Relaxed structures: SrIrIn2

In SrIrIn2, every Sr atom was replaced by Ca or Eu. Each began in the structure of SrIrIn2, and the atoms and the lattice relaxed within its symmetry.

SrIrIn2 (Cmcm), relaxed in r2SCAN (VASP):
{"group": "Cmcm", "cell": {"a": 4.38, "b": 11.094, "c": 8.018}, "sites": [["In", "8f", 0, 0.3429, 0.5536], ["Ir", "4c", 0, 0.2189, 0.25], ["Sr", "4c", 0, 0.0596, 0.75]]}

SrIrIn2 (Cmcm), relaxed in PBEsol (VASP):
{"group": "Cmcm", "cell": {"a": 4.317, "b": 10.898, "c": 7.999}, "sites": [["In", "8f", 0, 0.3463, 0.5527], ["Ir", "4c", 0, 0.2191, 0.25], ["Sr", "4c", 0, 0.0614, 0.75]]}

SrIrIn2 (Cmcm), relaxed in OFR2 (VASP):
{"group": "Cmcm", "cell": {"a": 4.334, "b": 10.954, "c": 7.972}, "sites": [["In", "8f", 0, 0.3452, 0.553], ["Ir", "4c", 0, 0.2189, 0.25], ["Sr", "4c", 0, 0.0606, 0.75]]}

CaIrIn2 (Cmcm), relaxed in PBEsol (VASP):
{"group": "Cmcm", "cell": {"a": 4.202, "b": 10.408, "c": 8.001}, "sites": [["Ca", "4c", 0, 0.0657, 0.75], ["In", "8f", 0, 0.3538, 0.5501], ["Ir", "4c", 0, 0.2192, 0.25]]}

CaIrIn2 (Cmcm), relaxed in OFR2 (VASP):
{"group": "Cmcm", "cell": {"a": 4.212, "b": 10.416, "c": 7.989}, "sites": [["Ca", "4c", 0, 0.0652, 0.75], ["In", "8f", 0, 0.3536, 0.5502], ["Ir", "4c", 0, 0.219, 0.25]]}

CaIrIn2 (Cmcm), held on the lattice of SrIrIn2, relaxed in r2SCAN (VASP):
{"group": "Cmcm", "cell": {"a": 4.38, "b": 11.093, "c": 8.017}, "sites": [["Ca", "4c", 0, 0.0616, 0.75], ["In", "8f", 0, 0.3453, 0.5524], ["Ir", "4c", 0, 0.2186, 0.25]]}

CaIrIn2 (Cmcm), held on the lattice of SrIrIn2, relaxed in PBEsol (VASP):
{"group": "Cmcm", "cell": {"a": 4.316, "b": 10.898, "c": 8.0}, "sites": [["Ca", "4c", 0, 0.0634, 0.75], ["In", "8f", 0, 0.3484, 0.5516], ["Ir", "4c", 0, 0.2193, 0.25]]}
